Relaxed structures: AlB3N4

In AlB3N4 at 3 GPa, every Al atom was replaced by Sc or In. Each began in the structure of AlB3N4, and the atoms and the lattice relaxed at 3 GPa within its symmetry.

ScB3N4 (R3m), at 3 GPa, relaxed in PBE (VASP):
{"group": "R3m", "cell": {"a": 2.726, "c": 28.381}, "sites": [["B", "3a", 0, 0, 0.0012], ["B", "3a", 0, 0, 0.2614], ["B", "3a", 0, 0, 0.7408], ["N", "3a", 0, 0, 0.0563], ["N", "3a", 0, 0, 0.3168], ["N", "3a", 0, 0, 0.5773], ["N", "3a", 0, 0, 0.7949], ["Sc", "3a", 0, 0, 0.5013]]}

InB3N4 (R3m), at 3 GPa, relaxed in PBE (VASP):
{"group": "R3m", "cell": {"a": 2.78, "c": 28.623}, "sites": [["B", "3a", 0, 0, 0.0018], ["B", "3a", 0, 0, 0.2627], ["B", "3a", 0, 0, 0.7407], ["In", "3a", 0, 0, 0.5025], ["N", "3a", 0, 0, 0.0549], ["N", "3a", 0, 0, 0.3164], ["N", "3a", 0, 0, 0.5789], ["N", "3a", 0, 0, 0.7922]]}
